Monoclinic W4STe7 from first principles

W4STe7 was built from Mo4STe7 (Pm; itself made from MoTe2 by substitution) by replacing Mo by W.

How was it computed?
Structure relaxed by rev-vdW-DF2 in the program VASP. Also run on that structure: the hybrid HSE06@PBE (GPAW) and GLLB-SC (GPAW).

Computing times, on virtual CPUs of a shared server
Method | k-points | One run
rev-vdW-DF2 (VASP) | 6×10×3 | not given
GLLB-SC (GPAW) | 6×10×3 | 4.6 min on 6 CPUs
HSE06@PBE (GPAW) | 3×5×2 | 5.3 min on 4 CPUs
One run is the wall time to compute the 12-atom cell from scratch, at fixed geometry with those k-points, plus any analysis of its bands, orbitals and charges, which differs between methods.

Spin-orbit coupling is left out of the properties listed below, though the crystal holds Te and W. The formation energy's elemental references include the S8 molecule. In rev-vdW-DF2, the conduction edge lies off the points of symmetry and was only roughly located, which at times puts the electron mass 10% or more off.

What does the calculation predict?
Method | Band gap (eV) | Formation energy (eV/atom) | Volume per atom (Å³) | Harmonic-mean electron mass (m_e)
rev-vdW-DF2 | 0.64 | −0.145 | 24.61 | 0.513
HSE06@PBE | 1.04 | n/a | n/a | n/a
GLLB-SC | 1.02 | n/a | n/a | 0.542

In rev-vdW-DF2 the gap is indirect; the valence edge is mainly W d; the conduction edge is mainly W d.

Where are the atoms?
data_W4STe7
_symmetry_space_group_name_H-M 'Pm'
_symmetry_Int_Tables_number 6
_cell_length_a 6.033
_cell_length_b 3.487
_cell_length_c 14.039
_cell_angle_alpha 90
_cell_angle_beta 90.09
_cell_angle_gamma 90
loop_
_atom_site_label
_atom_site_fract_x
_atom_site_fract_y
_atom_site_fract_z
S1 0.3309 0 0.1398
W1 0.3335 0 0.7507
W2 0.1786 0.5 0.2438
W3 0.8351 0.5 0.7516
W4 0.6525 0 0.2434
Te1 0.331 0 0.3801
Te2 0.1698 0.5 0.8829
Te3 0.1665 0.5 0.6198
Te4 0.8344 0.5 0.3714
Te5 0.6666 0 0.8821
Te6 0.6679 0 0.6201
Te7 0.8334 0.5 0.1142